Relaxed structures: HfTi4N5

A uniaxial stress strained HfTi4N5 along [110]. Positive strain is tensile. Indices refer to the conventional cell of the ordered crystal (I4/mmm). On the cubic axes of the simpler crystal in which Ti and Hf aren't told apart, [110] is of the type <100>. The atoms and the rest of the lattice relaxed, so that the only stress is the imposed one.

HfTi4N5 (I4/mmm), relaxed in PBEsol:
{"group": "I4/mmm", "cell": {"a": 3.027, "c": 21.397}, "sites": [["Hf", "2b", 0, 0, 0.5], ["N", "2a", 0, 0, 0], ["N", "4e", 0, 0, 0.2014], ["N", "4e", 0, 0, 0.3969], ["Ti", "4e", 0, 0, 0.1052], ["Ti", "4e", 0, 0, 0.2991]]}

HfTi4N5 (I4/mmm), relaxed in HSE06:
{"group": "I4/mmm", "cell": {"a": 3.029, "c": 21.481}, "sites": [["Hf", "2b", 0, 0, 0.5], ["N", "2a", 0, 0, 0], ["N", "4e", 0, 0, 0.2018], ["N", "4e", 0, 0, 0.3969], ["Ti", "4e", 0, 0, 0.106], ["Ti", "4e", 0, 0, 0.2994]]}

HfTi4N5 (I4/mmm), +0.75% uniaxial strain along [110], relaxed in r2SCAN:
{"group": "Fmmm", "cell": {"a": 4.301, "b": 4.339, "c": 21.525}, "sites": [["Hf", "4b", 0, 0, 0.5], ["N", "4a", 0, 0, 0], ["N", "8i", 0, 0, 0.2014], ["N", "8i", 0, 0, 0.3971], ["Ti", "8i", 0, 0, 0.1057], ["Ti", "8i", 0, 0, 0.2991]]}

HfTi4N5 (I4/mmm), +0.75% uniaxial strain along [110], relaxed in PBEsol:
{"group": "Fmmm", "cell": {"a": 4.276, "b": 4.312, "c": 21.366}, "sites": [["Hf", "4b", 0, 0, 0.5], ["N", "4a", 0, 0, 0], ["N", "8i", 0, 0, 0.2013], ["N", "8i", 0, 0, 0.3969], ["Ti", "8i", 0, 0, 0.1051], ["Ti", "8i", 0, 0, 0.299]]}

HfTi4N5 (I4/mmm), +0.75% uniaxial strain along [110], relaxed in HSE06:
{"group": "Fmmm", "cell": {"a": 4.279, "b": 4.316, "c": 21.444}, "sites": [["Hf", "4b", 0, 0, 0.5], ["N", "4a", 0, 0, 0], ["N", "8i", 0, 0, 0.2017], ["N", "8i", 0, 0, 0.3968], ["Ti", "8i", 0, 0, 0.106], ["Ti", "8i", 0, 0, 0.2992]]}

HfTi4N5 (I4/mmm), +1.5% uniaxial strain along [110], relaxed in r2SCAN:
{"group": "Fmmm", "cell": {"a": 4.296, "b": 4.371, "c": 21.491}, "sites": [["Hf", "4b", 0, 0, 0.5], ["N", "4a", 0, 0, 0], ["N", "8i", 0, 0, 0.2014], ["N", "8i", 0, 0, 0.3971], ["Ti", "8i", 0, 0, 0.1057], ["Ti", "8i", 0, 0, 0.299]]}

HfTi4N5 (I4/mmm), +1.5% uniaxial strain along [110], relaxed in PBEsol:
{"group": "Fmmm", "cell": {"a": 4.271, "b": 4.345, "c": 21.335}, "sites": [["Hf", "4b", 0, 0, 0.5], ["N", "4a", 0, 0, 0], ["N", "8i", 0, 0, 0.2012], ["N", "8i", 0, 0, 0.3968], ["Ti", "8i", 0, 0, 0.1051], ["Ti", "8i", 0, 0, 0.2989]]}

HfTi4N5 (I4/mmm), +1.5% uniaxial strain along [110], relaxed in HSE06:
{"group": "Fmmm", "cell": {"a": 4.274, "b": 4.348, "c": 21.405}, "sites": [["Hf", "4b", 0, 0, 0.5], ["N", "4a", 0, 0, 0], ["N", "8i", 0, 0, 0.2016], ["N", "8i", 0, 0, 0.3967], ["Ti", "8i", 0, 0, 0.106], ["Ti", "8i", 0, 0, 0.299]]}

HfTi4N5 (I4/mmm), +2.25% uniaxial strain along [110], relaxed in r2SCAN:
{"group": "Fmmm", "cell": {"a": 4.291, "b": 4.404, "c": 21.459}, "sites": [["Hf", "4b", 0, 0, 0.5], ["N", "4a", 0, 0, 0], ["N", "8i", 0, 0, 0.2013], ["N", "8i", 0, 0, 0.397], ["Ti", "8i", 0, 0, 0.1057], ["Ti", "8i", 0, 0, 0.2989]]}

HfTi4N5 (I4/mmm), +2.25% uniaxial strain along [110], relaxed in PBEsol:
{"group": "Fmmm", "cell": {"a": 4.267, "b": 4.377, "c": 21.307}, "sites": [["Hf", "4b", 0, 0, 0.5], ["N", "4a", 0, 0, 0], ["N", "8i", 0, 0, 0.2012], ["N", "8i", 0, 0, 0.3968], ["Ti", "8i", 0, 0, 0.1051], ["Ti", "8i", 0, 0, 0.2989]]}

HfTi4N5 (I4/mmm), +2.25% uniaxial strain along [110], relaxed in HSE06:
{"group": "Fmmm", "cell": {"a": 4.269, "b": 4.38, "c": 21.371}, "sites": [["Hf", "4b", 0, 0, 0.5], ["N", "4a", 0, 0, 0], ["N", "8i", 0, 0, 0.2015], ["N", "8i", 0, 0, 0.3967], ["Ti", "8i", 0, 0, 0.106], ["Ti", "8i", 0, 0, 0.2989]]}

HfTi4N5 (I4/mmm), +2.25% uniaxial strain along [110], other dimensions held, relaxed in r2SCAN:
{"group": "Fmmm", "cell": {"a": 4.307, "b": 4.404, "c": 21.559}, "sites": [["Hf", "4b", 0, 0, 0.5], ["N", "4a", 0, 0, 0], ["N", "8i", 0, 0, 0.2014], ["N", "8i", 0, 0, 0.3971], ["Ti", "8i", 0, 0, 0.1059], ["Ti", "8i", 0, 0, 0.2989]]}

HfTi4N5 (I4/mmm), +2.25% uniaxial strain along [110], other dimensions held, relaxed in PBEsol:
{"group": "Fmmm", "cell": {"a": 4.28, "b": 4.377, "c": 21.397}, "sites": [["Hf", "4b", 0, 0, 0.5], ["N", "4a", 0, 0, 0], ["N", "8i", 0, 0, 0.2012], ["N", "8i", 0, 0, 0.3968], ["Ti", "8i", 0, 0, 0.1053], ["Ti", "8i", 0, 0, 0.2989]]}

HfTi4N5 (I4/mmm), +2.25% uniaxial strain along [110], other dimensions held, relaxed in HSE06:
{"group": "Fmmm", "cell": {"a": 4.284, "b": 4.38, "c": 21.481}, "sites": [["Hf", "4b", 0, 0, 0.5], ["N", "4a", 0, 0, 0], ["N", "8i", 0, 0, 0.2016], ["N", "8i", 0, 0, 0.3967], ["Ti", "8i", 0, 0, 0.1062], ["Ti", "8i", 0, 0, 0.2989]]}
